Relaxed structures: GaY2N3

One point defect at a time was put into GaY2N3: Y vacancy (site 2 of 2); Y interstitial. The perfect cell has 24 atoms. Its lattice was held, and the atoms relaxed.

A neutral Y vacancy (site 2 of 2) in GaY2N3 (P3m1), 24-atom cell, spin-polarized, relaxed in PBEsol (VASP):
{"group": "P3m1", "cell": {"a": 7.071, "c": 8.71}, "sites": [["Ga", "1b", "1/3", "2/3", 0.0078], ["Ga", "3d", 0.3128, 0.1564, 0.0038], ["N", "1a", 0, 0, 0.6046], ["N", "1b", "1/3", "2/3", 0.2271], ["N", "1c", "2/3", "1/3", 0.9504], ["N", "3d", 0.1662, 0.3323, 0.937], ["N", "3d", 0.3571, 0.1785, 0.2166], ["N", "3d", 0.5035, 0.0071, 0.5813], ["Y", "1c", "2/3", "1/3", 0.6828], ["Y", "3d", 0.0024, 0.5012, 0.3228], ["Y", "3d", 0.1667, 0.3335, 0.6744]]}

A neutral Y interstitial in GaY2N3 (P3m1), 24-atom cell, relaxed in PBEsol (VASP):
25
Lattice="7.0713 0 0 -3.5356 6.1239 0 0 0 8.71" pbc="T T T"
Ga 2.006 2.795 0.001
Y -1.818 5.87 0.273
Ga -0.645 1.703 0.558
Ga 4.115 3.335 0.646
N 1.084 1.841 1.421
N 0.178 5.356 1.466
N 5.151 2.114 1.875
N 3.718 4.942 1.913
Y 1.65 4.074 2.88
Y 3.512 0.85 3.118
Y -0.138 0.819 3.273
Y -1.982 3.888 3.379
N 1.542 5.927 4.47
N 3.341 2.901 4.619
N -1.975 6.003 4.618
N -0.229 2.819 4.678
Y 1.624 1.916 5.848
Y -0.306 4.874 5.955
Y 3.231 4.923 6.138
Y 4.995 1.898 6.229
N 3.189 0.678 7.323
N 1.389 3.947 7.282
N -2.13 3.971 7.546
N 6.311 0.572 7.765
Ga 1.081 5.678 8.434
